Crystal record: Pd8Sn3 (C2/m)

Pd8Sn3 was modelled from Ag8Sn3 (C2/m) by replacing Ag by Pd.

How was it computed?
Structure relaxed by PBEsol in our DFT code. Relaxed separately: the hybrid HSE06 (our DFT code), the machine-learned potential SevenNet-0 and r2SCAN (our DFT code).

Computing times, on virtual CPUs of a shared AMD EPYC server
Method | k-points | One run
PBEsol (our DFT code) | 8×8×3 | 76 s on 1 CPU
MS0 (VASP) | 8×8×3 | not given
r2SCAN (our DFT code) | 8×8×3 | 64 s on 1 CPU
HSE06 (our DFT code) | 8×8×3 | 73 s on 8 CPUs
SevenNet-0 | n/a | under 1 s on 1 CPU
One run is the wall time to compute the 11-atom cell from scratch, at fixed geometry with those k-points, plus any analysis of its bands, orbitals and charges, which differs between methods.

HSE06 tends to make a metal's bands too wide and its moments too large, so a GGA is often nearer to measurement. The density of states is a broadened average over interpolated bands, and can be 20% or more from the value at the Fermi level itself.

Where are the atoms?
data_Pd8Sn3
_symmetry_space_group_name_H-M 'C2/m'
_symmetry_Int_Tables_number 12
_cell_length_a 8.531
_cell_length_b 4.041
_cell_length_c 10.636
_cell_angle_alpha 90
_cell_angle_beta 107.4
_cell_angle_gamma 90
loop_
_atom_site_label
_atom_site_fract_x
_atom_site_fract_y
_atom_site_fract_z
Pd1 0.1797 0 0.2707
Pd2 0.7222 0 0.0861
Pd3 0.3689 0 0.5508
Pd4 0.4525 0 0.1811
Sn1 0 0 0
Sn2 0.1021 0 0.6482

What is known of its stability?
At 0 K, PBEsol finds no imaginary vibration at the zone centre.

What does the calculation predict?
Property | PBEsol | HSE06 | SevenNet-0 | r2SCAN
Formation energy (eV/atom) | −0.509 | −0.664 | −0.506 | −0.478
Volume per atom (Å³) | 15.90 | 16.19 | 16.79 | 16.24
Bulk modulus (GPa) | 171 | n/a | 139 | 159
Density of states within 0.4 eV of E_F (states/eV per atom) | 0.42 | 0.30 | n/a | 0.39
Shear modulus (GPa) | 41 | n/a | 22 | 37
Debye temperature from elasticity (K) | 254 | n/a | 189 | 243
Highest phonon at Γ (cm⁻¹) | 205 | n/a | 161 | 198

It has no band gap in PBEsol. It has none in HSE06 either.